Tetragonal Ca2TiS2Se2 from first principles

Ca2TiS2Se2 was derived from Ba2HfS2Se2 (I4/mmm) by replacing Ba by Ca, then replacing Hf by Ti.

How was it computed?
The geometry is from r2SCAN (VASP, 450 eV cutoff) under symmetry constraints. Values from PBEsol (VASP) and the machine-learned potential PET-OMat-S follow a separate relaxation.

Computing times, on virtual CPUs of a shared Intel Xeon server
Method | k-points | One run
r2SCAN (VASP) | 8×8×8 | 4.4 min on 1 CPU
PBEsol (VASP) | 8×8×8 | 2.2 min on 1 CPU
OFR2 (VASP) | 8×8×8 | 2.6 min on 1 CPU
r2SCAN+rVV10 (VASP) | 8×8×8 | 5.7 min on 1 CPU
PET-OMat-S | n/a | under 1 s on 1 CPU
One run is the wall time to compute the 7-atom cell from scratch, at fixed geometry with those k-points, plus any analysis of its bands, orbitals and charges, which differs between methods.

A machine-learned potential finds that this structure, once disturbed, distorts and gains at least 67 meV per atom. The formation energy's elemental references include the S8 molecule. The density of states is a broadened average over interpolated bands, and can be 20% or more from the value at the Fermi level itself.

Where are the atoms?
{"space_group": "I4/mmm (No. 139)", "abc_angstrom": [4.645, 4.645, 15.141], "angles": [90, 90, 90], "sites": [["S", "4c", 0, 0.5, 0], ["Se", "4e", 0, 0, 0.1714], ["Ca", "4e", 0, 0, 0.3631], ["Ti", "2a", 0, 0, 0]]}

What does the calculation predict?
Method | Formation energy (eV/atom) | Volume per atom (Å³) | Bulk modulus (GPa) | Density of states at E_F (states/eV per atom)
r2SCAN | −1.796 | 23.33 | n/a | 0.16
PBEsol | −1.589 | 22.55 | n/a | 0.22
PET-OMat-S | −1.543 | 23.53 | 60 | n/a

It has no band gap in r2SCAN, and the states at the Fermi level are mainly Se p and S p.

What is known of its stability?
At 0 K, PET-OMat-S finds it unstable, with imaginary vibration at the zone centre (down to 56i cm⁻¹).